GaAl6Sb4As3 (R3m)

This crystal was modelled from GaAl6P4As3 (R3m; itself made from AlP by substitution) by replacing P by Sb.

How was it computed?
Structure relaxed by r2SCAN in the program VASP. Also run on that structure: G0W0@PBE (VASP).

Computing times, on virtual CPUs of a shared Intel Xeon server
Method | k-points | One run
r2SCAN (VASP) | 7×7×7 | 4.7 min on 6 CPUs
LAK (VASP) | 7×7×7 | 44 min on 4 CPUs
PBEsol0 (VASP) | 4×4×4 | 16 min on 16 CPUs
HSE06 (VASP) | 4×4×4 | 35 min on 16 CPUs
G0W0@PBE (VASP) | 4×4×4 | 2.1 h on 16 CPUs
evGW0@r2SCAN (VASP) | 3×3×3 | 1.8 h on 16 CPUs
One run is the wall time to compute the 14-atom cell from scratch, at fixed geometry with those k-points, plus any analysis of its bands, orbitals and charges, which differs between methods.

The G0W0@PBE gap is rough, as its basis and k-mesh aren't fully converged. Spin-orbit coupling is left out of the properties listed below, though the crystal holds Sb.

Where are the atoms?
data_GaAl6Sb4As3
_symmetry_space_group_name_H-M 'R3m'
_symmetry_Int_Tables_number 160
_cell_length_a 4.215
_cell_length_b 4.215
_cell_length_c 72.367
_cell_angle_alpha 90
_cell_angle_beta 90
_cell_angle_gamma 120
loop_
_atom_site_label
_atom_site_fract_x
_atom_site_fract_y
_atom_site_fract_z
Al1 0 0 0.9993
Al2 0 0 0.7102
Al3 0 0 0.1434
Al4 0 0 0.8604
Al5 0 0 0.5713
Al6 0 0 0.2883
Sb1 0 0 0.3903
Sb2 0 0 0.1065
Sb3 0 0 0.8235
Sb4 0 0 0.2515
Ga1 0 0 0.4268
As1 0 0 0.6761
As2 0 0 0.5372
As3 0 0 0.9652

What is known of its stability?
At 0 K, the machine-learned potential PET-MAD-S 1.6 finds no imaginary vibration in a supercell of 56 atoms.

What does the calculation predict?
Property | Method and value
Band gap (eV) | r2SCAN gives 0.68, G0W0@PBE gives 1.02
Formation energy (eV/atom) | r2SCAN gives −0.370
Volume per atom (Å³) | r2SCAN gives 26.51
Harmonic-mean electron mass (m_e) | r2SCAN gives 0.118

In r2SCAN the gap is direct; the valence edge is mainly Sb p; the conduction edge is mainly Al s and As s. The self-consistent evGW0@r2SCAN in the program VASP gives a band gap of 1.32 eV. The hybrid PBEsol0 in the program VASP disagrees on the band gap, giving 1.57 eV. PBEsol in the program VASP disagrees on the band gap, giving 0.25 eV.